Relaxed structures: MnFeCoPd

One point defect at a time was put into MnFeCoPd: Fe-on-Mn antisite; Co vacancy. The perfect cell has 32 atoms. Its lattice was held, and the atoms relaxed.

A neutral Fe-on-Mn antisite in MnFeCoPd (P4mm), 32-atom cell, spin-polarized, relaxed in PBEsol:
{"group": "I4mm", "cell": {"a": 7.702, "c": 13.012}, "sites": [["Co", "2a", 0, 0, 0.0152], ["Co", "2a", 0, 0, 0.5156], ["Co", "4b", 0, 0.5, 0.0147], ["Co", "8c", 0.2495, 0.2495, 0.5154], ["Fe", "2a", 0, 0, 0.2361], ["Fe", "8d", 0, 0.2501, 0.1187], ["Fe", "8d", 0, 0.2502, 0.6194], ["Mn", "2a", 0, 0, 0.7388], ["Mn", "4b", 0, 0.5, 0.2389], ["Mn", "8c", 0.25, 0.25, 0.2399], ["Pd", "8d", 0, 0.2492, 0.3765], ["Pd", "8d", 0, 0.2499, 0.8769]]}

A neutral Co vacancy in MnFeCoPd (P4mm), 32-atom cell, spin-polarized, relaxed in PBEsol:
{"group": "I4mm", "cell": {"a": 7.702, "c": 13.012}, "sites": [["Co", "2a", 0, 0, 0.518], ["Co", "4b", 0, 0.5, 0.0152], ["Co", "8c", 0.2434, 0.2434, 0.5145], ["Fe", "8d", 0, 0.2419, 0.1114], ["Fe", "8d", 0, 0.2509, 0.6215], ["Mn", "2a", 0, 0, 0.2382], ["Mn", "2a", 0, 0, 0.7423], ["Mn", "4b", 0, 0.5, 0.2393], ["Mn", "8c", 0.2481, 0.2481, 0.2391], ["Pd", "8d", 0, 0.2474, 0.8814], ["Pd", "8d", 0, 0.2494, 0.3763]]}
